Relaxed structures: NbW2AlN4

One point defect at a time was put into NbW2AlN4: N vacancy (site 1 of 4); N vacancy (site 2 of 4). The perfect cell has 32 atoms. Its lattice was held, and the atoms relaxed.

NbW2AlN4 (Pm), relaxed in r2SCAN:
{"group": "Pm", "cell": {"a": 5.376, "b": 3.126, "c": 5.786, "beta": 91.59}, "sites": [["Al", "1a", 0.3416, 0, 0.6691], ["N", "1a", 0.4693, 0, 0.3698], ["N", "1a", 0.9904, 0, 0.6678], ["N", "1b", 0.0653, 0.5, 0.1358], ["N", "1b", 0.4689, 0.5, 0.8029], ["Nb", "1a", 0.8555, 0, 0.3188], ["W", "1b", 0.4641, 0.5, 0.1627], ["W", "1b", 0.8449, 0.5, 0.873]]}

NbW2AlN4 (Pm), relaxed in PBEsol:
{"group": "Pm", "cell": {"a": 5.403, "b": 3.105, "c": 5.712, "beta": 92.25}, "sites": [["Al", "1a", 0.3421, 0, 0.6707], ["N", "1a", 0.4751, 0, 0.3722], ["N", "1a", 0.9944, 0, 0.6683], ["N", "1b", 0.0645, 0.5, 0.1377], ["N", "1b", 0.4721, 0.5, 0.8071], ["Nb", "1a", 0.856, 0, 0.3154], ["W", "1b", 0.4534, 0.5, 0.1638], ["W", "1b", 0.8424, 0.5, 0.8647]]}

NbW2AlN4 (Pm), relaxed in r2SCAN+SOC:
{"group": "Pm", "cell": {"a": 5.374, "b": 3.123, "c": 5.786, "beta": 91.57}, "sites": [["Al", "1a", 0.3415, 0, 0.669], ["N", "1a", 0.4693, 0, 0.3701], ["N", "1a", 0.9904, 0, 0.6679], ["N", "1b", 0.0658, 0.5, 0.1358], ["N", "1b", 0.4688, 0.5, 0.8031], ["Nb", "1a", 0.8558, 0, 0.3186], ["W", "1b", 0.4636, 0.5, 0.1627], ["W", "1b", 0.8447, 0.5, 0.8728]]}

A neutral N vacancy (site 1 of 4) in NbW2AlN4 (Pm), 32-atom cell, relaxed in r2SCAN:
31
Lattice="-5.7039 0 -5.3023 -5.8671 0 5.4476 0.0816 6.2515 -5.3749" pbc="T T T"
N -3.496 6.168 -8.221
N -6.96 4.689 -8.008
W -4.901 4.689 -8.031
Nb -3.844 3.178 -6.064
Nb -3.844 6.199 -6.064
W -6.711 4.689 -6.016
N -7.492 2.981 -5.358
N -1.859 6.157 -5.382
N -4.822 1.693 -4.978
N -4.978 4.689 -5.005
Al -1.85 3.118 -3.483
Al -7.635 0.007 -3.41
Al -7.637 3.109 -3.449
W -4.813 1.449 -2.863
N -3.643 3.085 -2.866
N -6.804 4.689 -2.857
W -4.753 4.689 -2.913
N -9.363 3.209 -2.773
N -6.884 1.575 -2.719
W -0.651 1.283 -0.788
Nb -3.971 3.096 -0.753
W -6.439 4.689 -0.842
Nb -9.756 0.03 -0.68
W -6.437 1.843 -0.715
N -7.573 0.144 0.017
N -7.726 3.221 0.065
N -4.904 1.433 0.397
Al -7.719 0.017 1.926
N -3.724 0.041 2.509
W -4.895 1.677 2.512
N -6.965 1.551 2.656

A neutral N vacancy (site 1 of 4) in NbW2AlN4 (Pm), 32-atom cell, relaxed in PBEsol:
31
Lattice="-5.5998 0 -5.2951 -5.823 0 5.508 0.1116 6.2097 -5.4015" pbc="T T T"
N -3.424 6.116 -8.243
W -4.816 4.657 -8.066
N -6.845 4.657 -7.97
Nb -3.747 3.161 -6.096
Nb -3.747 6.154 -6.096
W -6.593 4.657 -5.993
N -1.795 6.102 -5.374
N -7.363 2.942 -5.336
N -4.698 1.689 -4.982
N -4.855 4.657 -4.999
Al -1.801 3.096 -3.487
Al -7.512 0.009 -3.38
Al -7.527 3.094 -3.43
W -4.749 1.443 -2.901
W -4.661 4.657 -2.918
N -3.575 3.047 -2.815
N -6.692 4.657 -2.823
N -6.784 1.575 -2.674
N -9.247 3.199 -2.735
W -0.654 1.27 -0.795
W -6.389 4.657 -0.814
W -6.366 1.835 -0.689
Nb -3.901 3.065 -0.73
Nb -9.612 0.04 -0.624
N -7.475 0.163 0.066
N -7.618 3.213 0.134
N -4.81 1.415 0.42
Al -7.639 0.011 1.971
W -4.86 1.662 2.5
N -3.686 0.058 2.587
N -6.895 1.53 2.728

A neutral N vacancy (site 1 of 4) in NbW2AlN4 (Pm), 32-atom cell, relaxed in r2SCAN+SOC:
31
Lattice="-5.7052 0 -5.3016 -5.8668 0 5.445 0.0808 6.2467 -5.3733" pbc="T T T"
N -3.496 6.163 -8.22
N -6.959 4.685 -8.008
W -4.901 4.685 -8.038
Nb -3.846 3.175 -6.062
Nb -3.846 6.195 -6.062
W -6.708 4.685 -6.016
N -7.493 2.981 -5.358
N -1.86 6.151 -5.381
N -4.825 1.691 -4.976
N -4.979 4.685 -4.999
Al -1.852 3.116 -3.482
Al -7.638 0.007 -3.41
Al -7.638 3.108 -3.449
W -4.815 1.447 -2.867
N -3.643 3.081 -2.865
N -6.805 4.685 -2.852
W -4.755 4.685 -2.907
N -9.363 3.207 -2.775
N -6.885 1.574 -2.721
W -0.653 1.284 -0.791
Nb -3.971 3.094 -0.752
W -6.442 4.685 -0.835
Nb -9.757 0.03 -0.68
W -6.439 1.84 -0.719
N -7.574 0.142 0.015
N -7.727 3.219 0.064
N -4.906 1.432 0.397
Al -7.718 0.016 1.924
N -3.724 0.042 2.508
W -4.895 1.676 2.507
N -6.966 1.55 2.653

A neutral N vacancy (site 2 of 4) in NbW2AlN4 (Pm), 32-atom cell, relaxed in r2SCAN:
31
Lattice="-5.7039 0 -5.3023 -5.8671 0 5.4476 0.0816 6.2515 -5.3749" pbc="T T T"
W -4.74 4.689 -8.093
N -6.785 4.689 -8.013
Nb -3.871 3.07 -6.131
W -6.595 4.689 -5.916
Nb -9.532 6.186 -5.944
N -7.454 2.908 -5.482
N -1.94 6.164 -5.357
N -4.908 1.538 -5.03
N -4.877 4.689 -5.009
Al -7.439 3.128 -3.478
Al -7.439 6.249 -3.478
Al -1.965 3.197 -3.439
Al -1.965 6.18 -3.439
W -4.818 1.712 -2.964
N -3.56 0.011 -2.855
N -6.888 1.45 -2.814
N -9.346 3.115 -2.782
W -5.31 4.689 -2.848
N -3.687 3.268 -2.713
N -3.687 6.109 -2.713
W -0.691 1.192 -0.952
W -6.477 1.934 -0.88
Nb -3.953 0.056 -0.756
Nb -3.828 3.192 -0.642
W -6.461 4.689 -0.544
N -7.535 0.218 -0.107
N -7.807 3.213 0.091
N -4.99 1.588 0.345
N -4.902 4.689 0.531
W -4.9 1.413 2.41
N -6.97 1.676 2.561

A neutral N vacancy (site 2 of 4) in NbW2AlN4 (Pm), 32-atom cell, relaxed in PBEsol:
31
Lattice="-5.5998 0 -5.2951 -5.823 0 5.508 0.1116 6.2097 -5.4015" pbc="T T T"
W -4.644 4.657 -8.116
N -6.663 4.657 -7.981
Nb -3.787 3.052 -6.129
W -6.483 4.657 -5.899
Nb -9.365 6.15 -5.933
N -7.322 2.856 -5.463
N -1.874 6.117 -5.365
N -4.793 1.517 -5.036
N -4.761 4.657 -4.99
Al -7.345 3.134 -3.446
Al -1.924 3.178 -3.45
Al -1.924 6.136 -3.45
Al -7.345 6.181 -3.446
W -4.744 1.687 -2.995
N -3.505 0.016 -2.813
N -6.777 1.448 -2.788
W -5.214 4.657 -2.842
N -9.216 3.088 -2.707
N -3.63 3.252 -2.688
N -3.63 6.063 -2.688
W -0.708 1.196 -0.964
W -6.419 1.909 -0.857
Nb -3.899 0.052 -0.727
Nb -3.765 3.164 -0.638
W -6.374 4.657 -0.514
N -7.434 0.249 -0.061
N -7.697 3.198 0.143
N -4.905 1.587 0.365
N -4.8 4.657 0.552
W -4.856 1.418 2.407
N -6.889 1.657 2.614

A neutral N vacancy (site 2 of 4) in NbW2AlN4 (Pm), 32-atom cell, relaxed in r2SCAN+SOC:
31
Lattice="-5.7052 0 -5.3016 -5.8668 0 5.445 0.0808 6.2467 -5.3733" pbc="T T T"
W -4.743 4.685 -8.093
N -6.786 4.685 -8.009
Nb -3.874 3.067 -6.128
W -6.6 4.685 -5.913
Nb -9.532 6.178 -5.943
N -7.456 2.899 -5.482
N -1.941 6.158 -5.356
N -4.911 1.535 -5.028
N -4.879 4.685 -5.007
Al -7.443 3.126 -3.479
Al -7.443 6.244 -3.479
Al -1.966 3.195 -3.438
Al -1.966 6.175 -3.438
W -4.819 1.709 -2.968
N -3.557 0.011 -2.85
W -5.309 4.685 -2.852
N -6.888 1.449 -2.816
N -9.343 3.112 -2.778
N -3.687 3.267 -2.712
N -3.687 6.103 -2.712
W -0.69 1.188 -0.955
W -6.476 1.935 -0.883
Nb -3.955 0.056 -0.755
Nb -3.827 3.192 -0.642
W -6.464 4.685 -0.545
N -7.536 0.224 -0.109
N -7.808 3.212 0.089
N -4.991 1.588 0.346
N -4.904 4.685 0.532
W -4.9 1.415 2.405
N -6.968 1.675 2.557
